Relaxed structures: Sn4S7Se

In Sn4S7Se, one S atom in 21 (site 3 of 7) was replaced by P or As. All runs used one cell of 36 atoms, in which the atoms and the lattice relaxed.

Sn4S7Se (P3m1), relaxed in r2SCAN+D3(BJ) (VASP):
{"group": "P3m1", "cell": {"a": 3.68, "c": 23.922}, "sites": [["S", "1a", 0, 0, 0.0031], ["S", "1a", 0, 0, 0.2511], ["S", "1a", 0, 0, 0.4988], ["S", "1b", "1/3", "2/3", 0.3727], ["S", "1b", "1/3", "2/3", 0.8778], ["S", "1c", "2/3", "1/3", 0.1247], ["S", "1c", "2/3", "1/3", 0.6205], ["Se", "1a", 0, 0, 0.7492], ["Sn", "1b", "1/3", "2/3", 0.0639], ["Sn", "1b", "1/3", "2/3", 0.5596], ["Sn", "1c", "2/3", "1/3", 0.3118], ["Sn", "1c", "2/3", "1/3", 0.8168]]}

Sn4S7Se (P3m1), relaxed in rev-vdW-DF2 (VASP):
{"group": "P3m1", "cell": {"a": 3.708, "c": 23.632}, "sites": [["S", "1a", 0, 0, 0.0014], ["S", "1a", 0, 0, 0.2493], ["S", "1a", 0, 0, 0.4972], ["S", "1b", "1/3", "2/3", 0.3743], ["S", "1b", "1/3", "2/3", 0.8795], ["S", "1c", "2/3", "1/3", 0.1264], ["S", "1c", "2/3", "1/3", 0.6223], ["Se", "1a", 0, 0, 0.7472], ["Sn", "1b", "1/3", "2/3", 0.064], ["Sn", "1b", "1/3", "2/3", 0.5597], ["Sn", "1c", "2/3", "1/3", 0.3118], ["Sn", "1c", "2/3", "1/3", 0.8167]]}

P substituting for S (site 3 of 7) in Sn4S7Se (P3m1), 1 in 21, spin-polarized, relaxed in r2SCAN+D3(BJ) (VASP):
{"group": "P31m", "cell": {"a": 6.406, "c": 23.593}, "sites": [["P", "1a", 0, 0, 0.0028], ["S", "1a", 0, 0, 0.2492], ["S", "1a", 0, 0, 0.4993], ["S", "2b", "1/3", "2/3", 0.2493], ["S", "2b", "1/3", "2/3", 0.4993], ["S", "2b", "1/3", "2/3", 0.9989], ["S", "3c", 0, 0.3334, 0.6221], ["S", "3c", 0, 0.3353, 0.1226], ["S", "3c", 0, 0.6668, 0.372], ["S", "3c", 0, 0.669, 0.8815], ["Se", "1a", 0, 0, 0.7511], ["Se", "2b", "1/3", "2/3", 0.7518], ["Sn", "3c", 0, 0.3322, 0.8197], ["Sn", "3c", 0, 0.3334, 0.3106], ["Sn", "3c", 0, 0.6588, 0.0604], ["Sn", "3c", 0, 0.6666, 0.5606]]}

P substituting for S (site 3 of 7) in Sn4S7Se (P3m1), 1 in 21, spin-polarized, relaxed in rev-vdW-DF2 (VASP):
{"group": "P31m", "cell": {"a": 6.456, "c": 23.19}, "sites": [["P", "1a", 0, 0, 0.9974], ["S", "1a", 0, 0, 0.2463], ["S", "1a", 0, 0, 0.4979], ["S", "2b", "1/3", "2/3", 0.2464], ["S", "2b", "1/3", "2/3", 0.4978], ["S", "2b", "1/3", "2/3", 0.9958], ["S", "3c", 0, 0.3335, 0.6248], ["S", "3c", 0, 0.3369, 0.1233], ["S", "3c", 0, 0.6668, 0.3732], ["S", "3c", 0, 0.67, 0.8855], ["Se", "1a", 0, 0, 0.7504], ["Se", "2b", "1/3", "2/3", 0.7513], ["Sn", "3c", 0, 0.3318, 0.8216], ["Sn", "3c", 0, 0.3334, 0.3097], ["Sn", "3c", 0, 0.6618, 0.0591], ["Sn", "3c", 0, 0.6666, 0.5612]]}

As substituting for S (site 3 of 7) in Sn4S7Se (P3m1), 1 in 21, spin-polarized, relaxed in r2SCAN+D3(BJ) (VASP):
{"group": "P31m", "cell": {"a": 6.417, "c": 23.579}, "sites": [["As", "1a", 0, 0, 0.998], ["S", "1a", 0, 0, 0.2494], ["S", "1a", 0, 0, 0.4994], ["S", "2b", "1/3", "2/3", 0.2495], ["S", "2b", "1/3", "2/3", 0.4994], ["S", "2b", "1/3", "2/3", 0.9992], ["S", "3c", 0, 0.3334, 0.622], ["S", "3c", 0, 0.3347, 0.1231], ["S", "3c", 0, 0.6668, 0.3721], ["S", "3c", 0, 0.6687, 0.8816], ["Se", "1a", 0, 0, 0.7513], ["Se", "2b", "1/3", "2/3", 0.7519], ["Sn", "3c", 0, 0.3322, 0.8198], ["Sn", "3c", 0, 0.3334, 0.3106], ["Sn", "3c", 0, 0.6559, 0.0609], ["Sn", "3c", 0, 0.6666, 0.5606]]}

As substituting for S (site 3 of 7) in Sn4S7Se (P3m1), 1 in 21, spin-polarized, relaxed in rev-vdW-DF2 (VASP):
{"group": "P31m", "cell": {"a": 6.469, "c": 23.162}, "sites": [["As", "1a", 0, 0, 0.992], ["S", "1a", 0, 0, 0.2466], ["S", "1a", 0, 0, 0.498], ["S", "2b", "1/3", "2/3", 0.2468], ["S", "2b", "1/3", "2/3", 0.4979], ["S", "2b", "1/3", "2/3", 0.9958], ["S", "3c", 0, 0.3335, 0.6248], ["S", "3c", 0, 0.3361, 0.1237], ["S", "3c", 0, 0.6668, 0.3735], ["S", "3c", 0, 0.6699, 0.8857], ["Se", "1a", 0, 0, 0.7505], ["Se", "2b", "1/3", "2/3", 0.7512], ["Sn", "3c", 0, 0.3317, 0.8215], ["Sn", "3c", 0, 0.3334, 0.31], ["Sn", "3c", 0, 0.6583, 0.0595], ["Sn", "3c", 0, 0.6666, 0.5612]]}
